Monoclinic Na2SnCSbO7 from first principles

Na2SnCSbO7 was modelled from Na2SnCAsO7 (P21/m) by replacing As by Sb.

Method
VASP relaxed the cell in PBEsol, with PBE PAW potentials (C, O, Na_pv, Sn_d, Sb), a 520 eV cutoff, Gaussian smearing of 0.1 eV. A copy was also relaxed with the machine-learned potential MACE-MPA-0.

Computing times, on virtual CPUs of a shared server
Method | k-points | One run
PBEsol (VASP) | 6×4×3 | 4.1 min on 6 CPUs
LAK (VASP) | 6×4×3 | 5.3 min on 12 CPUs
MACE-MPA-0 | n/a | 1.1 s on 1 CPU
One run is the wall time to compute the 24-atom cell from scratch, at fixed geometry with those k-points, plus any analysis of its bands, orbitals and charges, which differs between methods.

A machine-learned potential finds that this structure, once disturbed, distorts and gains at least 50 meV per atom. The formation energy's elemental references include diamond-cubic C.

Structure
{"space_group": "P21/m (No. 11)", "abc_angstrom": [5.686, 7.236, 8.89], "angles": [90, 90.8, 90], "sites": [["C", "2e", 0.7114, 0.25, 0.0631], ["O", "2e", 0.3416, 0.75, 0.075], ["O", "2e", 0.9298, 0.25, 0.1136], ["O", "2e", 0.5498, 0.25, 0.1697], ["O", "4f", 0.1565, 0.0301, 0.6799], ["O", "2e", 0.1785, 0.25, 0.3925], ["O", "2e", 0.6492, 0.25, 0.5515], ["Na", "4f", 0.2301, 0.0055, 0.2123], ["Sb", "2e", 0.3047, 0.25, 0.5969], ["Sn", "2e", 0.8178, 0.25, 0.3504]]}

Na has 5 O at 2.31 to 2.60 Å; Sn has 6 O at 2.04 to 2.21 Å; Sb has 4 O at 1.94 to 2.01 Å.

Properties
Property | PBEsol | MACE-MPA-0
Formation energy (eV/atom) | −1.555 | −1.674
Volume per atom (Å³) | 15.24 | 15.53

It has no band gap in PBEsol.

Stability
At 0 K, MACE-MPA-0 finds it unstable against strain.